Crystal record: CaIn2Bi (P4/mmm)

The starting structure is a calculated one from the Alexandria database (agm001199823).

The geometry is from r2SCAN (our DFT code, 500 eV cutoff) under symmetry constraints. Single-point runs followed with RPA@r2SCAN (VASP). Values from PBEsol (our DFT code) follow a separate relaxation.

Computing times, on virtual CPUs of a shared AMD EPYC server
Method | k-points | One run
r2SCAN (our DFT code) | 9×9×8 | 31 s on 1 CPU
r2SCAN (VASP) | 9×9×8 | not given
PBEsol (our DFT code) | 9×9×8 | 19 s on 1 CPU
HLE17 (VASP) | 9×9×8 | not given
LAK (VASP) | 9×9×8 | not given
sX-LDA (VASP) | 8×8×6 | not given
HSE06 (our DFT code) | 7×7×7 | 57 s on 4 CPUs
RPA@r2SCAN (VASP) | n/a | not given
One run is the wall time to compute the 4-atom cell from scratch, at fixed geometry with those k-points, plus any analysis of its bands, orbitals and charges, which differs between methods. sX-LDA (VASP) takes its exact exchange from every second k-point along each axis. The RPA's time for a cell covers about twenty starts of its program, on the primitive cell and several k-meshes, which count as one run.

r2SCAN: This metal's shear constants change too much with the k-mesh or smearing to give. The RPA's numerical error is about 5 meV per atom in a crystal with a clear gap and 15 in one without, or at times three times that, so it doesn't resolve smaller differences. The density of states is a broadened average over interpolated bands, and can be 20% or more from the value at the Fermi level itself.

Property | Method and value
Formation energy (eV/atom) | r2SCAN gives −0.443, PBEsol gives −0.418, RPA@r2SCAN gives −0.392
Volume per atom (Å³) | r2SCAN gives 28.13, PBEsol gives 27.01
Bulk modulus (GPa) | r2SCAN gives 38, PBEsol gives 41
Density of states at E_F (states/eV per atom) | r2SCAN gives 0.41, PBEsol gives 0.46
Shear modulus (GPa) | PBEsol gives 13
Debye temperature from elasticity (K) | PBEsol gives 148

It has no band gap in r2SCAN, and the states at the Fermi level are mainly In p and Bi p. It has none in sX-LDA or HSE06 either. LAK in the program VASP disagrees on the volume per atom, giving 30.19 Å³.

At 0 K, PBEsol finds it unstable, with imaginary vibration at the zone centre (down to 33i cm⁻¹).

The crystal is tetragonal (P4/mmm). Its primitive cell in POSCAR format:
CaIn2Bi
1.0
4.6206 0 0
0 4.6206 0
0 0 5.2709
Ca In Bi
1 2 1
Direct
0 0 0
0 0.5 0.5
0.5 0 0.5
0.5 0.5 0